Relaxed structures: Ga2AsSb

In Ga2AsSb, every Ga atom was replaced by Al or In. Each began in the structure of Ga2AsSb, and the atoms and the lattice relaxed within its symmetry.

In2AsSb (P3m1), relaxed in PBEsol (VASP):
{"group": "P3m1", "cell": {"a": 4.453, "c": 21.959}, "sites": [["As", "1a", 0, 0, 0.8681], ["As", "1c", "2/3", "1/3", 0.3779], ["As", "1c", "2/3", "1/3", 0.711], ["In", "1a", 0, 0, 0.3416], ["In", "1a", 0, 0, 0.6753], ["In", "1a", 0, 0, 0.9881], ["In", "1c", "2/3", "1/3", 0.1644], ["In", "1c", "2/3", "1/3", 0.4985], ["In", "1c", "2/3", "1/3", 0.832], ["Sb", "1a", 0, 0, 0.2124], ["Sb", "1a", 0, 0, 0.5462], ["Sb", "1c", "2/3", "1/3", 0.0365]]}
